Crystal record: ReMo2S5Te (Cm)

ReMo2S5Te was built from W3S5Te (Cm; itself made from WS2 by substitution) by replacing W by Mo, then replacing 33.3% of the Mo by Re in an ordered pattern.

Method
The geometry is from r2SCAN+D3(BJ) (our DFT code, 500 eV cutoff) under symmetry constraints. Values from the hybrid HSE06+D3(BJ) (our DFT code), rVV10 (our DFT code) and BEEF-vdW (VASP) follow a separate relaxation.

Computing times, on virtual CPUs of a shared AMD EPYC server
Method | k-points | One run
r2SCAN+D3(BJ) (our DFT code) | 7×7×5 | 1.8 min on 1 CPU
r2SCAN+D3(BJ) (VASP) | 7×7×5 | not given
rVV10 (our DFT code) | 7×7×5 | 65 s on 1 CPU
BEEF-vdW (VASP) | 7×7×5 | not given
revTPSS (VASP) | 7×7×5 | not given
HSE06+D3(BJ) (our DFT code) | 7×7×5 | 91 s on 6 CPUs
One run is the wall time to compute the 9-atom cell from scratch, at fixed geometry with those k-points, plus any analysis of its bands, orbitals and charges, which differs between methods.

The formation energy's elemental references include the S8 molecule. HSE06+D3(BJ) (our DFT code): In tests on layered crystals, this functional made a layer's own lattice about 1% too small, and put the layers about 3% too close. HSE06+D3(BJ) tends to make a metal's bands too wide and its moments too large, so a GGA is often nearer to measurement. BEEF-vdW is a GGA with nonlocal correlation for dispersion forces, fitted with surface chemistry in mind. The density of states is a broadened average over interpolated bands, and can be 20% or more from the value at the Fermi level itself.

Structure
The crystal is monoclinic, Cm (No. 8), with a = 5.581 Å, b = 9.607 Å, c = 6.604 Å, β = 105.1°. Its sites are S 2a (0.744, 0, 0.228), 4b (0.090, 0.166, 0.761), 4b (0.242, 0.167, 0.253); Te 2a (0.583, 0, 0.708); Re 2a (0.022, 0, 0.007); Mo 4b (0.491, 0.173, 0.006).

Properties
Property | Method and value
Formation energy (eV/atom) | r2SCAN+D3(BJ) gives −0.730, HSE06+D3(BJ) gives −0.741, rVV10 gives −0.643, BEEF-vdW gives −0.594
Volume per atom (Å³) | r2SCAN+D3(BJ) gives 19.00, HSE06+D3(BJ) gives 17.49, rVV10 gives 19.72, BEEF-vdW gives 20.39
Bulk modulus (GPa) | rVV10 gives 49
Density of states within 0.4 eV of E_F (states/eV per atom) | r2SCAN+D3(BJ) gives 0.48, HSE06+D3(BJ) gives 0.34, rVV10 gives 0.53, BEEF-vdW gives 0.55
Shear modulus (GPa) | rVV10 gives 27

It has no band gap in r2SCAN+D3(BJ), and the states at the Fermi level are mainly Mo d and Re d. It has none in HSE06+D3(BJ) either.

Stability
At 0 K, r2SCAN+D3(BJ) finds no imaginary vibration at the zone centre.